Tetragonal Ti5RhAl10 from first principles

This crystal was built from Ti5RuAl10 (P4mm; itself made from Ti5Al11 by substitution) by replacing Ru by Rh.

The geometry is from r2SCAN (VASP, 450 eV cutoff) under symmetry constraints. Single-point runs followed with TPSS (VASP). Values from PBEsol (VASP) and the machine-learned potential PET-OMat-S follow a separate relaxation.

Computing times, on virtual CPUs of a shared Intel Xeon server
Method | k-points | One run
r2SCAN (VASP) | 8×8×2 | not given
r2SCAN (GPAW) | 8×8×2 | 4.8 min on 8 CPUs
PBEsol (VASP) | 8×8×2 | not given
TPSS (VASP) | 8×8×2 | not given
PET-OMat-S | n/a | under 1 s on 1 CPU
One run is the wall time to compute the 16-atom cell from scratch, at fixed geometry with those k-points, plus any analysis of its bands, orbitals and charges, which differs between methods.

The density of states is a broadened average over interpolated bands, and can be 20% or more from the value at the Fermi level itself.

The crystal is tetragonal, P4mm (No. 99), with a = 3.909 Å, c = 16.200 Å. Its sites are Al 2c (0, 1/2, 0.0032), 2c (0, 1/2, 0.4917), 2c (0, 1/2, 0.2573), 2c (0, 1/2, 0.7473), 1a (0, 0, 0.6218), 1b (1/2, 1/2, 0.8756); Ti 1b (1/2, 1/2, 0.3757), 1a (0, 0, 0.8793), 1a (0, 0, 0.1215), 1b (1/2, 1/2, 0.6134), 1b (1/2, 1/2, 0.1371); Rh 1a (0, 0, 0.3766).

Property | Method and value
Formation energy (eV/atom) | r2SCAN gives −0.525, PBEsol gives −0.486, PET-OMat-S gives −0.472
Volume per atom (Å³) | r2SCAN gives 15.47, PBEsol gives 15.33, PET-OMat-S gives 15.73
Bulk modulus (GPa) | PET-OMat-S gives 112
Density of states within 0.4 eV of E_F (states/eV per atom) | r2SCAN gives 0.47, PBEsol gives 0.52, TPSS gives 0.52

It has no band gap in r2SCAN, and the states at the Fermi level are mainly Ti d.

At 0 K, PET-OMat-S finds no imaginary vibration in a supercell of 64 atoms.